Relaxed structures: Pt4SiGe3

Biaxial strain was applied to Pt4SiGe3 in the (100) plane. Positive strain is tensile. Indices refer to the conventional cell of the ordered crystal (Pm). The atoms and the rest of the lattice relaxed, so that the only stress is the imposed one.

Pt4SiGe3 (Pm), -1% biaxial strain in the (100) plane, relaxed in PBEsol (VASP):
{"group": "Pm", "cell": {"a": 5.777, "b": 3.644, "c": 5.976, "beta": 90.22}, "sites": [["Ge", "1a", 0.6857, 0, 0.0874], ["Ge", "1b", 0.318, 0.5, 0.9114], ["Ge", "1b", 0.8151, 0.5, 0.5863], ["Pt", "1a", 0.0051, 0, 0.8063], ["Pt", "1a", 0.496, 0, 0.6823], ["Pt", "1b", 0.0064, 0.5, 0.2004], ["Pt", "1b", 0.4904, 0.5, 0.311], ["Si", "1a", 0.1834, 0, 0.4149]]}

Pt4SiGe3 (Pm), -0.5% biaxial strain in the (100) plane, relaxed in PBEsol (VASP):
{"group": "Pm", "cell": {"a": 5.743, "b": 3.662, "c": 6.006, "beta": 90.21}, "sites": [["Ge", "1a", 0.6854, 0, 0.0878], ["Ge", "1b", 0.3179, 0.5, 0.9111], ["Ge", "1b", 0.8155, 0.5, 0.5867], ["Pt", "1a", 0.0042, 0, 0.8061], ["Pt", "1a", 0.4956, 0, 0.6822], ["Pt", "1b", 0.0064, 0.5, 0.2007], ["Pt", "1b", 0.4913, 0.5, 0.3111], ["Si", "1a", 0.1837, 0, 0.4142]]}

Pt4SiGe3 (Pm), +0.5% biaxial strain in the (100) plane, relaxed in PBEsol (VASP):
{"group": "Pm", "cell": {"a": 5.679, "b": 3.699, "c": 6.066, "beta": 90.16}, "sites": [["Ge", "1a", 0.685, 0, 0.0887], ["Ge", "1b", 0.3175, 0.5, 0.9104], ["Ge", "1b", 0.8163, 0.5, 0.5876], ["Pt", "1a", 0.0023, 0, 0.8057], ["Pt", "1a", 0.4946, 0, 0.6821], ["Pt", "1b", 0.0066, 0.5, 0.2014], ["Pt", "1b", 0.4932, 0.5, 0.3112], ["Si", "1a", 0.1845, 0, 0.4129]]}

Pt4SiGe3 (Pm), +1% biaxial strain in the (100) plane, relaxed in PBEsol (VASP):
{"group": "Pm", "cell": {"a": 5.65, "b": 3.717, "c": 6.097, "beta": 90.14}, "sites": [["Ge", "1a", 0.685, 0, 0.0891], ["Ge", "1b", 0.3172, 0.5, 0.91], ["Ge", "1b", 0.8164, 0.5, 0.5881], ["Pt", "1a", 0.0014, 0, 0.8054], ["Pt", "1a", 0.4941, 0, 0.6821], ["Pt", "1b", 0.0068, 0.5, 0.2019], ["Pt", "1b", 0.494, 0.5, 0.3112], ["Si", "1a", 0.1851, 0, 0.4122]]}

Pt4SiGe3 (Pm), +1% biaxial strain in the (100) plane, other dimensions held, relaxed in PBEsol (VASP):
{"group": "Pm", "cell": {"a": 5.71, "b": 3.717, "c": 6.097, "beta": 90.19}, "sites": [["Ge", "1a", 0.6861, 0, 0.0889], ["Ge", "1b", 0.3163, 0.5, 0.9101], ["Ge", "1b", 0.8151, 0.5, 0.5877], ["Pt", "1a", 0.0008, 0, 0.805], ["Pt", "1a", 0.4928, 0, 0.6823], ["Pt", "1b", 0.0086, 0.5, 0.2027], ["Pt", "1b", 0.4948, 0.5, 0.3105], ["Si", "1a", 0.1855, 0, 0.4128]]}
